Relaxed structures: AuIn2

In AuIn2, one Au atom in 8 was replaced by Mg, Ti or W. All runs used one cell of 24 atoms, in which the atoms and the lattice relaxed.

Mg substituting for Au in AuIn2 (Fm-3m), 1 in 8, relaxed in r2SCAN:
{"group": "Fm-3m", "cell": {"a": 13.23}, "sites": [["Au", "4b", 0, 0, 0.5], ["Au", "24d", 0, 0.25, 0.25], ["In", "32f", 0.1247, 0.1247, 0.3753], ["In", "32f", 0.1283, 0.1283, 0.1283], ["Mg", "4a", 0, 0, 0]]}

Mg substituting for Au in AuIn2 (Fm-3m), 1 in 8, relaxed in PBEsol:
{"group": "Fm-3m", "cell": {"a": 13.167}, "sites": [["Au", "4b", 0, 0, 0.5], ["Au", "24d", 0, 0.25, 0.25], ["In", "32f", 0.1245, 0.1245, 0.3755], ["In", "32f", 0.1283, 0.1283, 0.1283], ["Mg", "4a", 0, 0, 0]]}

Mg substituting for Au in AuIn2 (Fm-3m), 1 in 8, relaxed in r2SCAN+SOC:
{"group": "Fm-3m", "cell": {"a": 13.186}, "sites": [["Au", "4b", 0, 0, 0.5], ["Au", "24d", 0, 0.25, 0.25], ["In", "32f", 0.1246, 0.1246, 0.3754], ["In", "32f", 0.1283, 0.1283, 0.1283], ["Mg", "4a", 0, 0, 0]]}

Mg substituting for Au in AuIn2 (Fm-3m), 1 in 8, relaxed in HSE06:
{"group": "Fm-3m", "cell": {"a": 13.266}, "sites": [["Au", "4b", 0, 0, 0.5], ["Au", "24d", 0, 0.25, 0.25], ["In", "32f", 0.1245, 0.1245, 0.3755], ["In", "32f", 0.1287, 0.1287, 0.1287], ["Mg", "4a", 0, 0, 0]]}

Mg substituting for Au in AuIn2 (Fm-3m), 1 in 8, relaxed in HISS:
{"group": "Fm-3m", "cell": {"a": 13.175}, "sites": [["Au", "4b", 0, 0, 0.5], ["Au", "24d", 0, 0.25, 0.25], ["In", "32f", 0.1245, 0.1245, 0.3755], ["In", "32f", 0.1288, 0.1288, 0.1288], ["Mg", "4a", 0, 0, 0]]}

Ti substituting for Au in AuIn2 (Fm-3m), 1 in 8, relaxed in r2SCAN:
{"group": "Fm-3m", "cell": {"a": 13.16}, "sites": [["Au", "4b", 0, 0, 0.5], ["Au", "24d", 0, 0.25, 0.25], ["In", "32f", 0.1243, 0.1243, 0.1243], ["In", "32f", 0.1256, 0.1256, 0.3744], ["Ti", "4a", 0, 0, 0]]}

Ti substituting for Au in AuIn2 (Fm-3m), 1 in 8, relaxed in PBEsol:
{"group": "Fm-3m", "cell": {"a": 13.09}, "sites": [["Au", "4b", 0, 0, 0.5], ["Au", "24d", 0, 0.25, 0.25], ["In", "32f", 0.1242, 0.1242, 0.1242], ["In", "32f", 0.1256, 0.1256, 0.3744], ["Ti", "4a", 0, 0, 0]]}

Ti substituting for Au in AuIn2 (Fm-3m), 1 in 8, relaxed in r2SCAN+SOC:
{"group": "Fm-3m", "cell": {"a": 13.119}, "sites": [["Au", "4b", 0, 0, 0.5], ["Au", "24d", 0, 0.25, 0.25], ["In", "32f", 0.1245, 0.1245, 0.1245], ["In", "32f", 0.1255, 0.1255, 0.3745], ["Ti", "4a", 0, 0, 0]]}

Ti substituting for Au in AuIn2 (Fm-3m), 1 in 8, relaxed in HSE06:
{"group": "Fm-3m", "cell": {"a": 13.178}, "sites": [["Au", "4b", 0, 0, 0.5], ["Au", "24d", 0, 0.25, 0.25], ["In", "32f", 0.1242, 0.1242, 0.1242], ["In", "32f", 0.1257, 0.1257, 0.3743], ["Ti", "4a", 0, 0, 0]]}

Ti substituting for Au in AuIn2 (Fm-3m), 1 in 8, relaxed in HISS:
{"group": "Fm-3m", "cell": {"a": 13.109}, "sites": [["Au", "4b", 0, 0, 0.5], ["Au", "24d", 0, 0.25, 0.25], ["In", "32f", 0.1246, 0.1246, 0.1246], ["In", "32f", 0.1255, 0.1255, 0.3745], ["Ti", "4a", 0, 0, 0]]}

W substituting for Au in AuIn2 (Fm-3m), 1 in 8, relaxed in r2SCAN:
{"group": "Fm-3m", "cell": {"a": 13.122}, "sites": [["Au", "4b", 0, 0, 0.5], ["Au", "24d", 0, 0.25, 0.25], ["In", "32f", 0.1227, 0.1227, 0.1227], ["In", "32f", 0.126, 0.126, 0.374], ["W", "4a", 0, 0, 0]]}

W substituting for Au in AuIn2 (Fm-3m), 1 in 8, relaxed in PBEsol:
{"group": "Fm-3m", "cell": {"a": 13.053}, "sites": [["Au", "4b", 0, 0, 0.5], ["Au", "24d", 0, 0.25, 0.25], ["In", "32f", 0.1229, 0.1229, 0.1229], ["In", "32f", 0.126, 0.126, 0.374], ["W", "4a", 0, 0, 0]]}

W substituting for Au in AuIn2 (Fm-3m), 1 in 8, relaxed in r2SCAN+SOC:
{"group": "Fm-3m", "cell": {"a": 13.086}, "sites": [["Au", "4b", 0, 0, 0.5], ["Au", "24d", 0, 0.25, 0.25], ["In", "32f", 0.1229, 0.1229, 0.1229], ["In", "32f", 0.1259, 0.1259, 0.3741], ["W", "4a", 0, 0, 0]]}

W substituting for Au in AuIn2 (Fm-3m), 1 in 8, relaxed in HSE06:
{"group": "Fm-3m", "cell": {"a": 13.141}, "sites": [["Au", "4b", 0, 0, 0.5], ["Au", "24d", 0, 0.25, 0.25], ["In", "32f", 0.1223, 0.1223, 0.1223], ["In", "32f", 0.1261, 0.1261, 0.3739], ["W", "4a", 0, 0, 0]]}

W substituting for Au in AuIn2 (Fm-3m), 1 in 8, relaxed in HISS:
{"group": "Fm-3m", "cell": {"a": 13.077}, "sites": [["Au", "4b", 0, 0, 0.5], ["Au", "24d", 0, 0.25, 0.25], ["In", "32f", 0.1224, 0.1224, 0.1224], ["In", "32f", 0.126, 0.126, 0.374], ["W", "4a", 0, 0, 0]]}
